Relaxed structures: AuSn8Sb

Biaxial strain was applied to AuSn8Sb in the (100) plane. Positive strain is tensile. Indices refer to the conventional cell of the ordered crystal (C222). The atoms and the rest of the lattice relaxed, so that the only stress is the imposed one.

AuSn8Sb (C222), unstable to distortion according to a learned potential, relaxed in PBE:
{"group": "C222", "cell": {"a": 6.644, "b": 12.582, "c": 6.776}, "sites": [["Au", "2c", 0, 0.5, 0.5], ["Sb", "2a", 0, 0, 0], ["Sn", "8l", 0.1394, 0.3593, 0.184], ["Sn", "8l", 0.1728, 0.1354, 0.6486]]}

AuSn8Sb (C222), +1.5% biaxial strain in the (100) plane, relaxed in PBE:
{"group": "C222", "cell": {"a": 6.535, "b": 12.764, "c": 6.88}, "sites": [["Au", "2c", 0, 0.5, 0.5], ["Sb", "2a", 0, 0, 0], ["Sn", "8l", 0.1423, 0.3599, 0.1849], ["Sn", "8l", 0.1731, 0.1361, 0.6485]]}

AuSn8Sb (C222), +3% biaxial strain in the (100) plane, relaxed in PBE:
{"group": "C222", "cell": {"a": 6.434, "b": 12.953, "c": 6.982}, "sites": [["Au", "2c", 0, 0.5, 0.5], ["Sb", "2a", 0, 0, 0], ["Sn", "8l", 0.146, 0.3604, 0.1857], ["Sn", "8l", 0.1738, 0.1368, 0.648]]}

AuSn8Sb (C222), +4.5% biaxial strain in the (100) plane, relaxed in PBE:
{"group": "C222", "cell": {"a": 6.341, "b": 13.142, "c": 7.084}, "sites": [["Au", "2c", 0, 0.5, 0.5], ["Sb", "2a", 0, 0, 0], ["Sn", "8l", 0.149, 0.3607, 0.1869], ["Sn", "8l", 0.1741, 0.1372, 0.6481]]}

AuSn8Sb (C222), +4.5% biaxial strain in the (100) plane, other dimensions held, relaxed in PBE:
{"group": "C222", "cell": {"a": 6.644, "b": 13.142, "c": 7.084}, "sites": [["Au", "2c", 0, 0.5, 0.5], ["Sb", "2a", 0, 0, 0], ["Sn", "8l", 0.1497, 0.3642, 0.1887], ["Sn", "8l", 0.1788, 0.1352, 0.6422]]}
